Relaxed structures: CdAl2Se4

In CdAl2Se4, one Cd atom in 4 was replaced by Zn, Ag or In. All runs used one cell of 28 atoms, in which the atoms and the lattice relaxed.

CdAl2Se4 (I41/amd), relaxed in PBEsol (VASP):
{"group": "I4_1/amd", "origin": 2, "cell": {"a": 7.657, "c": 10.806}, "sites": [["Al", "8c", 0, 0, 0], ["Cd", "4b", 0, 0.25, 0.375], ["Se", "16h", 0, 0.0271, 0.7633]]}

Zn substituting for Cd in CdAl2Se4 (I41/amd), 1 in 4, relaxed in PBEsol (VASP):
{"group": "P-4m2", "cell": {"a": 7.608, "c": 10.75}, "sites": [["Al", "4j", 0, 0.2528, 0.1217], ["Al", "4k", 0.2525, 0.5, 0.3714], ["Cd", "1d", 0, 0, 0.5], ["Cd", "2g", 0, 0.5, 0.7508], ["Se", "4j", 0, 0.2219, 0.8873], ["Se", "4j", 0, 0.2781, 0.3584], ["Se", "4k", 0.233, 0.5, 0.1313], ["Se", "4k", 0.2756, 0.5, 0.6106], ["Zn", "1b", 0.5, 0.5, 0]]}

Ag substituting for Cd in CdAl2Se4 (I41/amd), 1 in 4, relaxed in PBEsol (VASP):
{"group": "P-4m2", "cell": {"a": 7.609, "c": 10.85}, "sites": [["Ag", "1b", 0.5, 0.5, 0], ["Al", "4j", 0, 0.2501, 0.1251], ["Al", "4k", 0.2493, 0.5, 0.3728], ["Cd", "1d", 0, 0, 0.5], ["Cd", "2g", 0, 0.5, 0.7506], ["Se", "4j", 0, 0.224, 0.8894], ["Se", "4j", 0, 0.2747, 0.3603], ["Se", "4k", 0.2275, 0.5, 0.1383], ["Se", "4k", 0.2754, 0.5, 0.6097]]}

In substituting for Cd in CdAl2Se4 (I41/amd), 1 in 4, spin-polarized, relaxed in PBEsol (VASP):
{"group": "P-4m2", "cell": {"a": 7.717, "c": 10.744}, "sites": [["Al", "4j", 0, 0.2445, 0.1255], ["Al", "4k", 0.2495, 0.5, 0.3771], ["Cd", "1d", 0, 0, 0.5], ["Cd", "2g", 0, 0.5, 0.7482], ["In", "1b", 0.5, 0.5, 0], ["Se", "4j", 0, 0.2233, 0.8872], ["Se", "4j", 0, 0.2786, 0.3627], ["Se", "4k", 0.2179, 0.5, 0.1365], ["Se", "4k", 0.2792, 0.5, 0.6139]]}
